Relaxed structures: CuGa2

Films of CuGa2 with (001) faces were cut to different thicknesses. Each has the bulk's composition, and bare surfaces. The in-plane lattice was held at the bulk's, and all atoms relaxed.

The (001) surface of CuGa2 (P4/mmm), 5.8 Å film, relaxed in PBEsol (VASP):
3
Lattice="2.801 0 0 0 2.801 0 0 0 16.2712" pbc="T T F"
Ga 1.4 1.4 6.427
Cu 0 0 8.136
Ga 1.4 1.4 9.844

The (001) surface of CuGa2 (P4/mmm), 11.5 Å film, relaxed in PBEsol (VASP):
6
Lattice="2.801 0 0 0 2.801 0 0 0 22.0262" pbc="T T F"
Ga 1.4 1.4 6.33
Cu 0 0 8.148
Ga 1.4 1.4 9.748
Ga 1.4 1.4 12.279
Cu 0 0 13.878
Ga 1.4 1.4 15.696

The (001) surface of CuGa2 (P4/mmm), 17.3 Å film, relaxed in PBEsol (VASP):
9
Lattice="2.801 0 0 0 2.801 0 0 0 27.7813" pbc="T T F"
Ga 1.4 1.4 6.346
Cu 0 0 8.173
Ga 1.4 1.4 9.753
Ga 1.4 1.4 12.257
Cu 0 0 13.891
Ga 1.4 1.4 15.524
Ga 1.4 1.4 18.029
Cu 0 0 19.608
Ga 1.4 1.4 21.435
